Relaxed structures from a DFT study of interstitial W in As2Se3 (C2/m)

They can include metastable forms and reference structures, such as a clean host or a free molecule. Learned potentials proposed many of the starting structures, and made any amorphous part.

A periodic cell (As40Se60W, charge -1, net moment 1 μB), relaxed in r2SCAN+rVV10:
101
Lattice="-13.6814 0 -0.0324 -6.0329 9.333 -9.487 -6.0329 -9.333 -9.487" pbc="T T T"
Se -13.86 -0.021 -18.676
As -16.234 -0.054 -17.684
Se -18.649 -0.001 -16.252
Se -11.773 1.878 -16.188
Se -11.848 -1.841 -16.141
Se -15.421 -1.858 -15.809
Se -22.243 -0.007 -15.793
Se -15.396 1.877 -15.743
As -17.662 1.877 -14.903
As -10.864 -3.736 -14.825
As -17.642 -1.867 -14.845
As -10.76 0.049 -14.781
As -11.739 3.921 -14.679
As -14.108 -3.73 -13.686
As -14.156 0.044 -13.682
As -20.902 -1.859 -13.627
As -20.976 1.886 -13.627
As -14.388 3.751 -13.644
Se -16.332 -3.732 -12.747
Se -9.462 -1.878 -12.65
Se -16.371 -0.002 -12.709
Se -9.471 -5.588 -12.648
Se -9.528 1.874 -12.649
Se -16.646 3.726 -12.544
Se -13.11 -5.625 -12.323
Se -19.891 -3.736 -12.267
Se -13.104 -1.844 -12.317
Se -19.931 -0.034 -12.263
Se -13.23 1.925 -12.267
Se -20.11 3.731 -12.276
Se -13.438 5.603 -12.191
Se -10.042 5.605 -12.223
As -15.46 -5.664 -10.906
As -15.456 -1.804 -10.894
As -15.792 5.599 -10.863
As -8.706 -7.478 -10.848
As -8.602 -3.738 -10.761
As -8.706 0.007 -10.843
As -15.62 1.925 -10.814
As -8.597 3.729 -10.809
As -8.588 7.476 -10.808
Se -11.038 -7.438 -9.812
Se -17.803 -5.572 -9.82
Se -10.974 -3.737 -9.79
Se -17.8 -1.903 -9.811
Se -11.035 -0.029 -9.809
Se -17.955 1.777 -9.731
Se -11.135 3.687 -9.703
Se -18.088 5.605 -9.673
Se -11.141 7.517 -9.703
Se -14.477 -3.737 -9.394
Se -14.645 -7.483 -9.268
Se -14.647 0.017 -9.263
Se -7.762 -5.629 -9.208
Se -7.764 -1.84 -9.208
Se -7.826 1.891 -9.189
Se -14.772 3.751 -9.206
Se -7.832 5.602 -9.194
Se -14.771 7.455 -9.208
As -16.71 -3.732 -8.319
As -17.015 -7.463 -8.241
As -10.129 -5.626 -8.204
As -10.126 -1.845 -8.205
As -17.016 -0.004 -8.227
As -10.193 1.924 -8.194
As -10.253 5.606 -8.232
As -17.081 3.754 -8.145
As -17.084 7.455 -8.144
Se -5.85 -3.727 -6.957
Se -12.553 -5.633 -6.893
Se -12.555 -1.835 -6.893
Se -12.619 1.873 -6.767
Se -5.745 -0.018 -6.711
Se -5.822 3.706 -6.657
Se -12.629 5.606 -6.732
Se -16.279 5.598 -6.359
Se -16.028 -1.973 -6.259
Se -9.37 -0.012 -6.258
Se -16.223 1.874 -6.308
Se -9.391 3.73 -6.321
Se -16.031 -5.504 -6.243
Se -9.408 -3.736 -6.242
As -11.707 -3.733 -5.459
As -11.634 -0.005 -5.417
As -11.612 3.74 -5.358
As -4.744 1.812 -5.304
As -5.705 -2.057 -5.181
W -3.795 -3.734 -5.05
As -14.901 -3.746 -4.813
As -8.362 -1.891 -4.16
As -8.13 1.82 -4.202
As -14.947 -0.025 -4.139
As -14.878 3.724 -4.138
Se -3.5 -0.009 -3.162
Se -10.346 1.872 -3.23
Se -10.615 -1.855 -3.059
Se -14.081 -1.859 -2.777
Se -7.207 -0.061 -2.778
Se -13.903 1.9 -2.779
As -9.581 -0.059 -1.328
Se -11.926 0.09 -0.241

A periodic cell (As40Se60W, charge +1, net moment 1 μB), relaxed in r2SCAN+rVV10:
101
Lattice="-13.6814 0 -0.0324 -6.0329 9.333 -9.487 -6.0329 -9.333 -9.487" pbc="T T T"
Se -13.933 0.01 -18.644
As -16.261 -0.089 -17.736
Se -11.827 -1.895 -16.269
Se -18.836 -0.27 -16.33
Se -11.85 1.898 -16.217
Se -15.504 -1.886 -15.884
Se -22.322 -0.015 -15.785
Se -15.619 1.671 -15.626
As -17.759 -1.994 -14.951
As -10.808 -3.755 -14.852
As -10.902 -0.007 -14.891
As -17.951 1.495 -14.845
As -10.755 3.72 -14.824
As -21.048 -1.841 -13.779
As -14.32 3.644 -13.789
As -14.021 -3.783 -13.569
As -20.969 1.905 -13.64
As -13.895 -0.101 -13.435
Se -16.515 3.65 -12.824
Se -9.524 -5.594 -12.709
Se -9.542 -1.858 -12.678
Se -9.538 1.907 -12.723
Se -9.46 5.638 -12.683
Se -16.28 -3.759 -12.567
Se -16.191 -0.144 -12.583
Se -13.234 5.572 -12.548
Se -20.004 -3.706 -12.371
Se -20.032 0.014 -12.259
Se -13.034 -5.572 -12.204
Se -12.987 -2.043 -12.185
Se -19.972 3.734 -12.21
Se -12.964 1.509 -11.91
As -8.638 -3.597 -10.958
As -8.661 -7.466 -10.865
As -8.755 3.765 -10.879
As -15.512 -5.566 -10.766
As -15.529 -1.937 -10.806
As -8.648 0.048 -10.833
As -15.29 1.713 -10.79
As -15.563 5.58 -10.84
As -8.758 7.45 -10.847
Se -11.102 3.748 -9.897
Se -17.916 5.596 -9.852
Se -11.103 7.481 -9.891
Se -17.85 -5.6 -9.804
Se -11.01 -3.675 -9.821
Se -17.828 -1.906 -9.845
Se -11.094 -0.059 -9.774
Se -17.897 1.847 -9.804
Se -11.06 -7.279 -9.721
Se -7.762 -5.568 -9.272
Se -7.755 -1.765 -9.324
Se -14.652 3.778 -9.266
Se -14.697 7.397 -9.278
Se -14.694 -7.609 -9.172
Se -7.863 1.895 -9.207
Se -7.887 5.598 -9.2
Se -14.566 -3.85 -9.121
Se -14.661 0.031 -9.105
As -10.046 -5.46 -8.476
As -10.216 1.936 -8.266
As -17.053 3.652 -8.286
As -17.077 7.48 -8.253
As -17.077 -7.498 -8.222
As -10.139 -1.697 -8.188
As -17.051 0.018 -8.234
As -10.202 5.571 -8.239
As -16.89 -3.752 -8.12
Se -5.63 -3.743 -6.797
Se -12.68 1.909 -6.796
Se -5.777 3.737 -6.77
Se -12.721 5.525 -6.812
Se -12.494 -1.791 -6.725
Se -5.792 -0.034 -6.744
Se -12.614 -5.891 -6.576
Se -8.746 -3.363 -6.476
Se -9.375 0.135 -6.389
Se -16.261 1.852 -6.35
Se -9.445 3.764 -6.402
Se -16.18 -5.619 -6.325
Se -16.164 -1.853 -6.343
Se -16.2 5.602 -6.256
W -10.181 -5.113 -5.945
As -4.733 -1.874 -5.386
As -11.6 0.11 -5.394
As -4.818 1.869 -5.39
As -11.686 3.719 -5.448
As -11.809 -3.482 -4.945
As -8.137 -1.905 -4.311
As -14.993 3.766 -4.269
As -14.799 -3.705 -4.134
As -14.917 0.007 -4.121
As -7.96 1.87 -4.026
Se -10.422 -1.9 -3.445
Se -3.491 0.026 -3.172
Se -10.248 1.894 -3.208
Se -13.933 -1.823 -2.699
Se -13.971 1.883 -2.749
Se -7.051 0.158 -2.554
As -9.431 0.062 -1.337
Se -11.913 0.002 -0.297

A periodic cell (As40Se60W, charge +3, net moment 1 μB), relaxed in r2SCAN+rVV10:
101
Lattice="-13.6814 0 -0.0324 -6.0329 9.333 -9.487 -6.0329 -9.333 -9.487" pbc="T T T"
Se -13.869 0.048 -18.601
As -16.227 0.035 -17.658
Se -11.814 -1.922 -16.24
Se -18.657 0.037 -16.241
Se -11.741 1.813 -16.029
Se -22.216 -0.04 -15.875
Se -15.426 -1.85 -15.801
Se -15.395 1.9 -15.802
As -17.678 -1.834 -14.872
As -17.629 1.862 -14.856
As -10.788 -3.746 -14.842
As -10.793 -0.14 -14.827
As -10.604 3.437 -14.513
As -21.014 2.097 -13.863
As -14.178 -3.738 -13.686
As -14.055 0.049 -13.619
As -14.111 3.77 -13.649
As -20.851 -1.848 -13.466
Se -9.564 1.877 -12.821
Se -9.525 -5.653 -12.686
Se -16.391 -3.693 -12.707
Se -9.466 -1.854 -12.736
Se -16.318 0.06 -12.74
Se -16.335 3.754 -12.676
Se -9.492 5.681 -12.581
Se -19.95 3.816 -12.391
Se -13.077 1.917 -12.256
Se -13.261 -5.604 -12.213
Se -13.196 -1.844 -12.183
Se -13.118 5.627 -12.239
Se -19.879 -3.764 -12.089
Se -19.943 -0.024 -12.105
As -15.593 -1.834 -10.94
As -15.517 5.612 -10.865
As -8.769 -7.559 -10.802
As -15.613 -5.541 -10.822
As -8.926 -3.716 -10.818
As -15.542 1.921 -10.818
As -8.746 3.854 -10.788
As -8.384 -0.023 -10.731
As -8.693 7.476 -10.701
Se -18.121 -1.569 -10.098
Se -18.132 -5.661 -9.896
Se -17.875 1.954 -9.873
Se -17.895 5.604 -9.853
Se -11.041 -7.452 -9.785
Se -11.186 -3.726 -9.775
Se -11.046 3.747 -9.823
Se -11.035 7.485 -9.769
Se -11.144 0.021 -9.73
W -19.358 -3.496 -9.428
Se -14.688 -7.449 -9.213
Se -7.755 -5.405 -9.209
Se -14.926 -3.723 -9.237
Se -7.809 -1.947 -9.195
Se -14.732 0.004 -9.183
Se -7.795 1.831 -9.181
Se -14.674 3.761 -9.193
Se -14.676 7.497 -9.229
Se -7.833 5.558 -9.145
As -17.018 0.146 -8.192
As -10.21 1.828 -8.241
As -17.016 3.804 -8.24
As -17.026 7.394 -8.238
As -16.939 -7.654 -8.084
As -10.153 -5.503 -8.058
As -17.199 -3.984 -8.087
As -10.517 -1.776 -8.135
As -10.195 5.621 -8.113
Se -6.06 -3.643 -6.866
Se -12.552 -5.605 -6.819
Se -12.636 -1.869 -6.798
Se -5.892 0.1 -6.836
Se -12.612 5.643 -6.777
Se -12.607 1.923 -6.712
Se -5.814 3.75 -6.741
Se -16.442 -1.952 -6.531
Se -16.275 1.813 -6.371
Se -16.212 5.604 -6.369
Se -9.445 -3.71 -6.25
Se -9.417 0.004 -6.314
Se -9.374 3.779 -6.252
Se -16.029 -5.691 -6.081
As -4.976 -1.821 -5.566
As -11.677 -3.73 -5.351
As -4.883 1.885 -5.412
As -11.627 3.779 -5.357
As -11.565 0.156 -5.263
As -8.16 1.87 -4.186
As -14.898 -3.615 -4.104
As -8.084 -1.837 -4.12
As -14.903 -0.052 -4.096
As -14.93 3.675 -4.056
Se -10.415 1.837 -3.308
Se -10.33 -1.871 -3.187
Se -3.457 0.004 -3.067
Se -13.904 1.798 -2.795
Se -13.866 -1.821 -2.686
Se -7.129 0.034 -2.75
As -9.519 -0.015 -1.337
Se -11.864 0.032 -0.26

A periodic cell (As40Se60W, charge +5, net moment 1 μB), relaxed in r2SCAN+rVV10:
101
Lattice="-13.6814 0 -0.0324 -6.0329 9.333 -9.487 -6.0329 -9.333 -9.487" pbc="T T T"
Se -13.883 0.009 -18.508
As -16.302 0.021 -17.545
Se -11.842 1.838 -16.33
Se -11.814 -1.864 -16.215
Se -18.679 0.01 -16.191
Se -22.264 0.05 -15.824
Se -15.461 -1.87 -15.732
Se -15.46 1.892 -15.734
As -10.929 3.751 -15.048
As -10.837 -3.763 -14.869
As -10.836 0.025 -14.87
As -17.696 -1.872 -14.784
As -17.713 1.888 -14.819
As -14.177 -3.778 -13.721
As -14.185 0.054 -13.746
As -14.079 3.796 -13.65
As -21.017 -1.87 -13.629
As -20.967 1.899 -13.563
Se -9.53 -5.671 -12.657
Se -16.371 -3.763 -12.717
Se -9.577 -1.866 -12.669
Se -16.367 0.031 -12.718
Se -16.318 3.766 -12.668
Se -9.517 1.938 -12.646
Se -9.431 5.55 -12.61
Se -13.132 -5.634 -12.295
Se -13.13 1.903 -12.308
Se -20.025 -3.755 -12.245
Se -13.267 -1.87 -12.226
Se -20.015 0.007 -12.246
Se -13.075 5.625 -12.23
Se -19.9 3.735 -12.13
As -15.544 -1.868 -10.999
As -15.472 -5.744 -10.936
As -15.473 2.01 -10.944
As -8.818 -3.743 -10.829
As -8.814 -0.002 -10.822
As -15.487 5.669 -10.828
As -8.708 -7.399 -10.558
As -8.71 3.652 -10.576
As -8.673 7.467 -10.513
Se -18.191 -1.873 -10.102
Se -17.878 -5.63 -9.891
Se -17.873 1.892 -9.901
Se -11.149 -3.755 -9.788
Se -11.142 0.015 -9.796
Se -17.865 5.641 -9.838
Se -11.079 -7.465 -9.72
Se -11.076 3.731 -9.734
Se -11.056 7.472 -9.706
Se -14.652 0 -9.252
Se -14.644 -7.486 -9.22
Se -14.654 -3.735 -9.249
Se -7.943 -1.873 -9.216
Se -14.644 3.758 -9.223
Se -14.649 7.469 -9.167
Se -7.875 -5.555 -9.133
Se -7.873 1.822 -9.132
Se -7.856 5.599 -9.022
As -16.847 -4.046 -8.364
As -16.846 0.314 -8.371
As -16.998 -7.582 -8.261
As -16.994 3.855 -8.268
As -10.274 -1.865 -8.198
As -17.009 7.469 -8.183
As -10.286 -5.539 -8.126
As -10.279 1.814 -8.126
As -10.266 5.58 -8.073
W -18.196 -1.865 -7.729
Se -12.664 -5.587 -6.761
Se -5.97 -3.634 -6.763
Se -12.721 -1.866 -6.771
Se -5.971 -0.097 -6.764
Se -12.671 1.855 -6.779
Se -5.812 3.767 -6.842
Se -12.656 5.595 -6.709
Se -16.301 -5.49 -6.451
Se -16.301 1.761 -6.463
Se -9.466 -3.697 -6.311
Se -9.469 -0.027 -6.313
Se -9.439 3.707 -6.261
Se -16.234 5.548 -6.344
Se -16.327 -1.864 -6.127
As -4.895 1.854 -5.565
As -11.708 -3.699 -5.392
As -11.716 -0.025 -5.402
As -11.692 3.713 -5.347
As -4.316 -1.863 -4.321
As -8.055 1.812 -4.166
As -8.03 -1.862 -4.144
As -14.946 3.694 -4.079
As -14.721 -3.719 -3.952
As -14.725 -0.009 -3.95
Se -10.271 -1.862 -3.185
Se -10.291 1.839 -3.176
Se -3.401 0.059 -3.123
Se -7.045 -0.017 -2.749
Se -13.811 -1.863 -2.562
Se -13.871 1.868 -2.642
As -9.456 -0.06 -1.339
Se -11.834 -0.032 -0.348

A periodic cell (As20Se30W, charge +4), relaxed in r2SCAN+rVV10:
51
Lattice="-0.8078 0 9.4708 6.8407 -9.333 0.0162 6.8407 9.333 0.0162" pbc="T T T"
Se 5.084 -5.575 0.33
Se 5.022 -1.862 0.292
Se 11.959 0.086 0.273
Se 5.09 5.51 0.256
Se 4.929 1.868 0.358
As 9.63 -3.648 0.929
As 9.564 0.12 1.264
As 2.661 -1.977 1.355
As 2.571 1.714 1.353
As 9.585 3.753 1.353
Se 7.026 -3.479 2.625
Se 7.113 0.113 2.623
Se 7.098 3.696 2.703
Se 7.138 7.326 2.666
Se 7.048 -7.668 2.985
Se 10.76 -1.621 3.081
Se 3.464 -3.748 3.194
Se 3.474 -0.024 3.151
Se 10.307 1.831 3.317
Se 3.302 3.633 3.348
W 9.328 -3.357 3.506
As 1.254 -0.263 4.128
As 8.014 1.876 4.083
As 8.054 5.491 4.101
As 7.37 -1.765 4.212
As 8.067 -6.166 4.629
As 4.81 -5.524 5.398
As 4.685 -1.86 5.441
As 11.695 0.142 5.382
As 4.742 1.81 5.379
As 5.113 5.576 5.495
Se 9.578 -3.588 6.042
Se 2.414 1.745 6.251
Se 9.425 3.746 6.323
Se 2.458 -1.911 6.411
Se 9.488 0.032 6.366
Se 5.83 -7.357 6.781
Se 5.752 -3.658 6.778
Se 5.653 0.034 6.79
Se 5.863 7.531 6.785
Se 5.748 3.597 6.87
As 10.341 -1.618 8.069
As 3.363 -3.782 8.161
As 10.249 1.96 8.185
As 3.249 -0.183 8.254
As 3.419 3.633 8.269
Se 7.936 -1.779 9.094
Se 7.888 1.87 9.191
Se 7.808 -5.485 9.266
Se 0.905 -0.07 9.251
Se 7.857 5.511 9.259

A periodic cell (As40Se60W, charge +4), relaxed in r2SCAN+rVV10:
101
Lattice="-13.6814 0 -0.0324 -6.0329 9.333 -9.487 -6.0329 -9.333 -9.487" pbc="T T T"
Se -13.892 -0.071 -18.643
As -16.28 0.005 -17.641
Se -11.859 -1.98 -16.294
Se -18.681 -0.002 -16.295
Se -11.799 1.697 -16.021
Se -22.254 -0.076 -15.907
Se -15.465 -1.874 -15.806
Se -15.452 1.838 -15.81
As -10.872 -3.8 -14.915
As -17.705 -1.864 -14.869
As -10.797 -0.245 -14.869
As -17.707 1.868 -14.915
As -10.699 3.192 -14.39
As -14.128 -3.748 -13.692
As -14.081 0.046 -13.693
As -14.121 3.768 -13.658
As -20.936 -1.905 -13.592
As -20.904 1.84 -13.625
Se -9.339 5.71 -13.038
Se -9.56 1.72 -12.755
Se -16.333 -3.732 -12.739
Se -16.299 0.001 -12.707
Se -16.356 3.734 -12.741
Se -9.461 -5.612 -12.593
Se -9.474 -1.933 -12.609
Se -13.116 -1.855 -12.314
Se -19.957 0.016 -12.271
Se -13.113 1.905 -12.262
Se -13.15 5.62 -12.257
Se -13.179 -5.623 -12.219
Se -19.914 -3.736 -12.209
Se -19.91 3.617 -12.137
As -15.469 -1.763 -11.006
As -15.514 -5.684 -10.926
As -15.5 1.927 -10.852
As -15.596 5.594 -10.872
As -8.73 -7.473 -10.776
As -8.696 -3.792 -10.784
As -8.768 -0.132 -10.69
As -8.758 7.539 -10.716
As -8.74 3.722 -10.6
Se -17.865 -1.829 -9.956
Se -17.883 1.828 -9.861
Se -11.068 -7.459 -9.802
Se -17.938 -5.547 -9.814
Se -11.048 -3.749 -9.794
Se -11.101 -0.06 -9.771
Se -11.118 3.729 -9.757
Se -17.927 5.532 -9.846
Se -11.102 7.475 -9.79
Se -14.659 -3.771 -9.289
Se -14.635 0.064 -9.299
Se -14.725 -7.493 -9.223
Se -7.812 -1.814 -9.171
Se -7.9 1.909 -9.156
Se -14.682 3.744 -9.21
Se -14.714 7.441 -9.236
Se -7.828 -5.628 -9.13
Se -7.889 5.546 -9.105
As -16.96 -3.684 -8.667
As -16.981 0.123 -8.3
As -17.033 -7.598 -8.238
As -10.182 -5.617 -8.2
As -16.999 3.758 -8.214
As -17.035 7.401 -8.239
As -10.217 -1.902 -8.14
As -10.298 1.861 -8.127
As -10.269 5.607 -8.132
Se -12.651 -5.609 -6.786
Se -5.933 -3.485 -6.848
Se -12.572 -1.901 -6.839
Se -5.788 0.132 -6.835
Se -12.667 1.859 -6.77
Se -5.812 3.701 -6.781
Se -12.679 5.614 -6.746
Se -15.816 -1.645 -6.478
Se -16.259 5.563 -6.386
Se -9.397 -3.735 -6.314
Se -9.431 0.015 -6.317
Se -16.224 1.841 -6.349
Se -9.465 3.719 -6.316
Se -16.303 -5.666 -6.233
W -17.274 -3.356 -6.104
As -11.636 -3.771 -5.404
As -11.669 -0.007 -5.41
As -4.8 1.882 -5.41
As -11.683 3.75 -5.363
As -5.501 -1.76 -5.262
As -8.176 -1.864 -4.105
As -8.118 1.833 -4.135
As -14.874 3.715 -4.08
As -14.565 -3.783 -4.021
As -14.864 -0.02 -3.997
Se -10.358 1.857 -3.205
Se -10.424 -1.878 -3.128
Se -3.438 -0.015 -3.107
Se -7.167 -0.007 -2.71
Se -13.88 1.888 -2.679
Se -13.858 -1.884 -2.601
As -9.574 -0.069 -1.36
Se -11.932 -0.001 -0.315

A periodic cell (As20Se30W, charge +4), relaxed in r2SCAN+rVV10 with forces of up to 0.13 eV/Å left:
51
Lattice="-0.8078 0 9.4708 6.8407 -9.333 0.0162 6.8407 9.333 0.0162" pbc="T T T"
Se 5.133 -1.906 0.201
Se 5.118 -5.579 0.334
Se 11.894 -0.012 0.337
Se 5.059 1.958 0.291
Se 4.935 5.592 0.419
As 2.74 1.782 0.9
As 2.707 -1.897 1.158
As 9.613 3.717 1.321
As 9.446 -3.552 1.379
As 9.52 0.103 1.377
Se 7.136 0.135 2.627
Se 6.984 -7.72 2.659
Se 7.136 3.795 2.745
Se 7.145 7.333 2.683
Se 7.031 -3.532 3.014
Se 3.913 -0.212 3.04
Se 10.306 -1.855 3.15
Se 10.304 1.844 3.253
Se 3.299 3.828 3.338
Se 3.536 -3.714 3.434
W 2.466 1.501 3.479
As 8.07 -1.608 4.117
As 8.044 1.949 4.094
As 0.533 -0.1 4.228
As 8.049 5.59 4.162
As 8.094 -5.029 4.651
As 4.712 -2.147 5.208
As 4.785 -5.708 5.369
As 4.783 5.628 5.428
As 11.546 -0.016 5.474
As 5.136 1.931 5.533
Se 2.742 1.749 6.008
Se 9.282 -3.603 6.286
Se 2.609 -1.883 6.343
Se 9.423 3.678 6.349
Se 9.322 0.042 6.502
Se 5.793 -3.853 6.711
Se 5.769 -7.566 6.781
Se 5.83 -0.004 6.8
Se 5.673 7.423 6.811
Se 5.771 3.882 6.931
As 3.585 -0.212 7.967
As 3.448 -3.816 8.163
As 10.25 1.908 8.181
As 10.112 -1.657 8.284
As 3.423 3.838 8.323
Se 1.038 -0.118 9.095
Se 7.804 -5.728 9.223
Se 7.903 5.591 9.191
Se 7.765 -1.781 9.264
Se 7.886 1.986 9.276

A periodic cell (As40Se60W, charge +4), relaxed in r2SCAN+rVV10:
101
Lattice="-13.6814 0 -0.0324 -6.0329 9.333 -9.487 -6.0329 -9.333 -9.487" pbc="T T T"
Se -13.837 -0.059 -18.628
As -16.233 0.044 -17.616
Se -11.783 -1.987 -16.284
Se -18.605 0.06 -16.309
Se -11.982 1.631 -16.333
Se -21.888 -0.195 -15.983
Se -15.461 -1.861 -15.787
Se -15.412 1.888 -15.776
W -23.324 1.529 -15.578
As -17.7 -1.823 -14.879
As -17.668 1.935 -14.897
As -10.823 -3.712 -14.804
As -11.537 -0.073 -14.725
As -10.721 4.317 -14.406
As -21.071 -2.017 -13.695
As -14.131 3.718 -13.684
As -14.144 -3.678 -13.613
As -14.224 0.015 -13.592
As -20.587 1.924 -13.509
Se -9.335 1.781 -13.041
Se -9.557 5.765 -12.77
Se -16.388 -3.691 -12.679
Se -16.347 3.762 -12.729
Se -9.476 -5.614 -12.559
Se -9.525 -1.845 -12.585
Se -16.468 0.04 -12.599
Se -19.953 -3.776 -12.29
Se -13.159 1.865 -12.255
Se -13.118 5.596 -12.303
Se -13.182 -5.546 -12.204
Se -13.208 -1.835 -12.186
Se -19.917 0.056 -12.138
Se -19.915 3.889 -12.144
As -15.533 -5.496 -10.918
As -15.612 -1.779 -10.855
As -15.557 1.899 -10.877
As -15.485 5.564 -10.88
As -8.677 -7.409 -10.776
As -8.709 -3.728 -10.781
As -8.622 -0.052 -10.786
As -8.761 7.604 -10.673
As -8.741 3.762 -10.61
Se -17.957 -5.666 -9.855
Se -17.865 5.651 -9.874
Se -11.024 -7.423 -9.772
Se -11.043 -3.725 -9.803
Se -17.977 -1.819 -9.846
Se -11.078 0.007 -9.788
Se -17.917 2.014 -9.819
Se -11.112 3.763 -9.759
Se -11.094 7.553 -9.759
Se -14.673 -7.404 -9.274
Se -14.622 7.456 -9.322
Se -14.755 -3.685 -9.201
Se -7.814 -1.768 -9.191
Se -14.716 0.058 -9.225
Se -14.647 3.759 -9.234
Se -7.802 -5.541 -9.129
Se -7.867 1.938 -9.126
Se -7.895 5.557 -9.144
As -16.973 -7.49 -8.66
As -16.984 7.42 -8.369
As -17.072 -3.546 -8.264
As -10.156 -5.553 -8.19
As -10.228 -1.801 -8.2
As -17.035 0.093 -8.24
As -10.258 1.855 -8.165
As -16.967 3.72 -8.239
As -10.277 5.619 -8.112
Se -12.629 -5.556 -6.795
Se -12.623 -1.841 -6.836
Se -5.848 0.158 -6.804
Se -12.672 1.883 -6.774
Se -12.666 5.641 -6.758
Se -5.772 3.823 -6.736
Se -5.81 -3.512 -6.515
Se -16.246 -1.78 -6.461
Se -16.256 1.892 -6.389
Se -16.343 -5.484 -6.261
Se -9.388 -3.683 -6.28
Se -9.421 0.038 -6.33
Se -9.465 3.774 -6.302
Se -16.165 5.641 -6.145
As -11.653 -3.695 -5.429
As -4.779 -1.575 -5.389
As -11.669 0.029 -5.413
As -4.827 1.958 -5.417
As -11.69 3.74 -5.369
As -8.081 -1.907 -4.243
As -8.093 1.922 -4.193
As -14.857 -3.703 -4.139
As -14.889 0.022 -4.085
As -14.905 3.687 -4.111
Se -10.303 1.894 -3.255
Se -10.276 -1.834 -3.222
Se -3.436 0.071 -3.091
Se -13.909 -1.88 -2.78
Se -7.103 0.02 -2.812
Se -13.869 1.837 -2.717
As -9.39 -0.07 -1.54
Se -11.843 -0.068 -0.428

A periodic cell (As20Se30W, charge +4), relaxed in r2SCAN+rVV10 with forces of up to 0.17 eV/Å left:
51
Lattice="-0.8078 0 9.4708 6.8407 -9.333 0.0162 6.8407 9.333 0.0162" pbc="T T T"
Se 5.08 -5.594 0.33
Se 5.071 -1.909 0.339
Se 12.013 -0.044 0.363
Se 5.152 1.884 0.361
Se 5.368 5.573 0.715
As 2.678 -1.94 1.244
As 9.012 -3.742 1.325
As 9.562 -0.189 1.325
As 2.711 2.028 1.329
As 9.536 3.765 1.256
Se 7.071 -7.516 2.676
Se 7.091 0.028 2.684
Se 7.107 3.62 2.799
Se 7.098 7.532 2.781
Se 10.139 -2.003 3.084
Se 3.285 3.842 3.07
Se 6.751 -3.741 3.158
Se 3.402 -3.75 3.363
Se 3.508 0.086 3.388
Se 10.371 1.76 3.407
As 1.163 0.048 4.128
As 7.996 5.579 4.125
As 7.958 -5.652 4.171
As 7.978 -1.836 4.174
As 8.027 1.78 4.164
As 11.498 0.295 5.102
As 4.642 1.558 5.089
As 4.747 -5.519 5.342
As 4.752 -1.956 5.347
As 5.025 5.573 5.502
Se 9.49 -3.748 6.173
Se 2.571 -1.873 6.399
Se 9.474 -0.123 6.441
Se 2.616 1.955 6.43
Se 9.411 3.711 6.414
Se 5.79 -7.437 6.543
Se 5.791 -0.041 6.541
Se 5.739 -3.74 6.821
Se 5.918 3.695 6.796
Se 5.932 7.437 6.801
As 10.75 -1.522 8.031
As 3.886 3.353 8.02
As 3.496 -3.747 8.171
As 3.365 -0.179 8.19
As 10.217 2.008 8.192
W 9.664 -3.744 8.722
Se 7.788 -5.58 9.079
Se 7.793 -1.906 9.071
Se 1.06 -0.123 9.167
Se 7.911 1.948 9.174
Se 7.849 5.574 9.301

A periodic cell (As40Se60W, charge +4), relaxed in r2SCAN+rVV10:
101
Lattice="-13.6814 0 -0.0324 -6.0329 9.333 -9.487 -6.0329 -9.333 -9.487" pbc="T T T"
Se -13.891 -0.017 -18.693
As -16.231 -0.052 -17.721
Se -11.87 -1.854 -16.289
Se -18.722 0.036 -16.302
Se -11.829 1.874 -16.317
Se -15.527 -1.899 -15.878
Se -22.319 0.044 -15.86
Se -15.433 1.847 -15.581
As -17.78 -1.872 -14.978
As -10.887 -3.723 -14.902
As -10.879 0.02 -14.909
As -17.771 1.831 -14.822
As -10.918 3.716 -14.771
As -14.265 0.297 -13.927
As -20.957 -1.837 -13.671
As -13.944 -3.745 -13.561
As -20.996 1.894 -13.631
As -14.186 3.85 -13.597
Se -16.285 -3.737 -12.807
Se -9.498 -5.602 -12.69
Se -9.488 -1.856 -12.688
Se -9.564 5.608 -12.673
Se -16.29 -0.13 -12.589
Se -9.536 1.847 -12.643
Se -16.419 3.726 -12.577
Se -13.145 1.919 -12.431
Se -19.988 -3.731 -12.263
Se -12.995 -1.869 -12.251
Se -19.963 0.03 -12.296
Se -13.001 -5.606 -12.228
Se -20.02 3.746 -12.209
Se -13.193 5.601 -12.117
As -15.035 -5.959 -10.957
As -15.025 -1.504 -10.972
As -8.596 -3.729 -10.891
As -8.704 -7.482 -10.834
As -8.71 0.015 -10.842
As -15.607 2.015 -10.797
As -8.749 3.723 -10.826
As -8.745 7.476 -10.825
As -15.616 5.604 -10.75
W -16.099 -3.726 -10.289
Se -17.972 -5.52 -9.925
Se -17.974 -1.953 -9.945
Se -11.058 -0.076 -9.855
Se -17.908 1.879 -9.851
Se -11.051 -7.402 -9.842
Se -11.048 -3.738 -9.771
Se -11.123 3.658 -9.825
Se -17.983 5.602 -9.772
Se -11.118 7.548 -9.819
Se -14.575 -7.476 -9.172
Se -7.821 -5.571 -9.211
Se -7.824 -1.883 -9.222
Se -14.58 0.018 -9.183
Se -7.864 1.895 -9.205
Se -14.734 3.748 -9.156
Se -7.919 5.604 -9.194
Se -14.728 7.46 -9.154
Se -14.385 -3.714 -8.777
As -10.156 -5.557 -8.304
As -10.172 -1.903 -8.312
As -17.042 -7.398 -8.161
As -17.558 -3.727 -8.195
As -17.035 -0.048 -8.17
As -10.202 1.928 -8.239
As -17.118 3.752 -8.192
As -10.242 5.604 -8.244
As -17.12 7.462 -8.192
Se -5.796 0.004 -6.812
Se -12.693 1.833 -6.805
Se -5.836 3.721 -6.769
Se -12.751 5.603 -6.84
Se -12.67 -5.67 -6.685
Se -12.662 -1.787 -6.679
Se -16.402 -5.506 -6.397
Se -6.105 -3.718 -6.37
Se -16.391 -1.95 -6.406
Se -16.273 1.819 -6.387
Se -9.495 3.759 -6.399
Se -16.299 5.601 -6.356
Se -9.48 -3.729 -6.215
Se -9.397 0.036 -6.094
As -11.747 3.75 -5.493
As -4.821 1.854 -5.409
As -11.685 -3.73 -5.343
As -4.867 -1.826 -5.282
As -11.73 0.05 -5.328
As -8.235 1.571 -4.427
As -14.938 3.702 -4.188
As -14.952 -3.732 -4.111
As -8.155 -1.983 -4.113
As -14.955 -0.029 -4.144
Se -3.494 0.032 -3.153
Se -10.386 -1.85 -3.087
Se -10.263 2.002 -3.09
Se -7.111 -0.054 -2.946
Se -13.931 1.84 -2.815
Se -13.982 -1.879 -2.72
As -9.57 -0.147 -1.304
Se -11.874 -0.01 -0.363
